Relaxed structures: C8H8OS2

In C8H8OS2, every S atom was replaced by Se or Te. Each began in the structure of C8H8OS2, and the atoms and the lattice relaxed within its symmetry.

C8H8OS2 (P-1), relaxed in HSE06+D3 (VASP):
{"group": "P-1", "cell": {"a": 6.917, "b": 7.911, "c": 8.096, "alpha": 94.14, "beta": 92.24, "gamma": 114.24}, "sites": [["C", "2i", 0.1924, 0.3452, 0.9281], ["C", "2i", 0.2343, 0.4601, 0.6638], ["C", "2i", 0.2512, 0.4959, 0.8405], ["C", "2i", 0.2628, 0.543, 0.3879], ["C", "2i", 0.294, 0.6, 0.5587], ["C", "2i", 0.329, 0.6941, 0.914], ["C", "2i", 0.388, 0.8004, 0.628], ["C", "2i", 0.4851, 0.8262, 0.8048], ["H", "2i", 0.1926, 0.7297, 0.9253], ["H", "2i", 0.1967, 0.3508, 0.0629], ["H", "2i", 0.2657, 0.8548, 0.6248], ["H", "2i", 0.3097, 0.6509, 0.3005], ["H", "2i", 0.372, 0.2002, 0.1976], ["H", "2i", 0.4021, 0.7085, 0.0391], ["H", "2i", 0.4662, 0.03, 0.1432], ["H", "2i", 0.4898, 0.1189, 0.4511], ["O", "2i", 0.1835, 0.3746, 0.3327], ["S", "2i", 0.1026, 0.1311, 0.8209], ["S", "2i", 0.1348, 0.2289, 0.5868]]}

C8H8OS2 (P-1), relaxed in rVV10 (our DFT code):
{"group": "P-1", "cell": {"a": 6.759, "b": 7.848, "c": 8.088, "alpha": 94.62, "beta": 90.27, "gamma": 114.73}, "sites": [["C", "2i", 0.1953, 0.3356, 0.9321], ["C", "2i", 0.2332, 0.4554, 0.666], ["C", "2i", 0.2506, 0.4891, 0.8432], ["C", "2i", 0.2611, 0.5426, 0.3889], ["C", "2i", 0.2919, 0.5993, 0.56], ["C", "2i", 0.3258, 0.6901, 0.919], ["C", "2i", 0.3844, 0.8027, 0.6305], ["C", "2i", 0.4842, 0.8302, 0.8067], ["H", "2i", 0.1823, 0.7215, 0.9362], ["H", "2i", 0.2014, 0.3423, 0.0679], ["H", "2i", 0.2553, 0.8539, 0.6314], ["H", "2i", 0.3072, 0.6511, 0.2994], ["H", "2i", 0.3646, 0.1899, 0.1998], ["H", "2i", 0.4021, 0.7052, 0.0429], ["H", "2i", 0.4724, 0.0249, 0.1399], ["H", "2i", 0.4902, 0.1123, 0.4514], ["O", "2i", 0.1816, 0.3692, 0.3338], ["S", "2i", 0.1061, 0.1156, 0.8258], ["S", "2i", 0.1345, 0.2202, 0.5827]]}

C8H8OS2 (P-1), relaxed in r2SCAN+D3(BJ) (our DFT code):
{"group": "P-1", "cell": {"a": 6.738, "b": 7.806, "c": 8.09, "alpha": 94.57, "beta": 93.18, "gamma": 113.46}, "sites": [["C", "2i", 0.192, 0.3454, 0.926], ["C", "2i", 0.2354, 0.4617, 0.6622], ["C", "2i", 0.252, 0.4974, 0.839], ["C", "2i", 0.2615, 0.5443, 0.387], ["C", "2i", 0.2958, 0.6033, 0.5581], ["C", "2i", 0.331, 0.6979, 0.915], ["C", "2i", 0.3929, 0.8058, 0.6303], ["C", "2i", 0.4921, 0.8302, 0.809], ["H", "2i", 0.1916, 0.7357, 0.9232], ["H", "2i", 0.1964, 0.3526, 0.061], ["H", "2i", 0.2685, 0.8629, 0.6264], ["H", "2i", 0.3066, 0.6511, 0.2989], ["H", "2i", 0.3627, 0.1992, 0.192], ["H", "2i", 0.4044, 0.7115, 0.0417], ["H", "2i", 0.4575, 0.0246, 0.1371], ["H", "2i", 0.4822, 0.1143, 0.4469], ["O", "2i", 0.1798, 0.3729, 0.3316], ["S", "2i", 0.1002, 0.1273, 0.8174], ["S", "2i", 0.1337, 0.2277, 0.5791]]}

C8H8OSe2 (P-1), relaxed in rVV10 (our DFT code):
{"group": "P-1", "cell": {"a": 6.835, "b": 7.999, "c": 8.22, "alpha": 94.88, "beta": 91.42, "gamma": 113.16}, "sites": [["C", "2i", 0.1994, 0.353, 0.9281], ["C", "2i", 0.2393, 0.4718, 0.6622], ["C", "2i", 0.2525, 0.4983, 0.8371], ["C", "2i", 0.2718, 0.5646, 0.3923], ["C", "2i", 0.299, 0.6142, 0.5622], ["C", "2i", 0.3263, 0.6941, 0.9156], ["C", "2i", 0.3922, 0.8107, 0.6372], ["C", "2i", 0.4867, 0.8286, 0.8121], ["H", "2i", 0.1863, 0.7293, 0.9279], ["H", "2i", 0.2088, 0.3687, 0.0618], ["H", "2i", 0.2679, 0.8663, 0.6382], ["H", "2i", 0.3178, 0.6721, 0.3078], ["H", "2i", 0.3681, 0.1991, 0.1922], ["H", "2i", 0.3963, 0.7044, 0.0399], ["H", "2i", 0.4663, 0.0306, 0.1313], ["H", "2i", 0.484, 0.1072, 0.4397], ["O", "2i", 0.1951, 0.3972, 0.3308], ["Se", "2i", 0.1032, 0.1118, 0.8279], ["Se", "2i", 0.1381, 0.229, 0.5565]]}

C8H8OSe2 (P-1), relaxed in r2SCAN+D3(BJ) (our DFT code):
{"group": "P-1", "cell": {"a": 6.824, "b": 7.942, "c": 8.231, "alpha": 94.91, "beta": 93.24, "gamma": 112.29}, "sites": [["C", "2i", 0.1979, 0.3593, 0.9255], ["C", "2i", 0.2412, 0.474, 0.6619], ["C", "2i", 0.2544, 0.5034, 0.8358], ["C", "2i", 0.2709, 0.5615, 0.3937], ["C", "2i", 0.3011, 0.6145, 0.5629], ["C", "2i", 0.3305, 0.6995, 0.9132], ["C", "2i", 0.3957, 0.8109, 0.6376], ["C", "2i", 0.4911, 0.8286, 0.813], ["H", "2i", 0.1933, 0.7387, 0.9203], ["H", "2i", 0.206, 0.3756, 0.0584], ["H", "2i", 0.2735, 0.869, 0.636], ["H", "2i", 0.315, 0.667, 0.3094], ["H", "2i", 0.3677, 0.2047, 0.1884], ["H", "2i", 0.3993, 0.7099, 0.0384], ["H", "2i", 0.458, 0.0302, 0.1307], ["H", "2i", 0.4822, 0.1101, 0.4369], ["O", "2i", 0.1936, 0.3949, 0.3342], ["Se", "2i", 0.0992, 0.1207, 0.8243], ["Se", "2i", 0.1382, 0.2322, 0.5589]]}
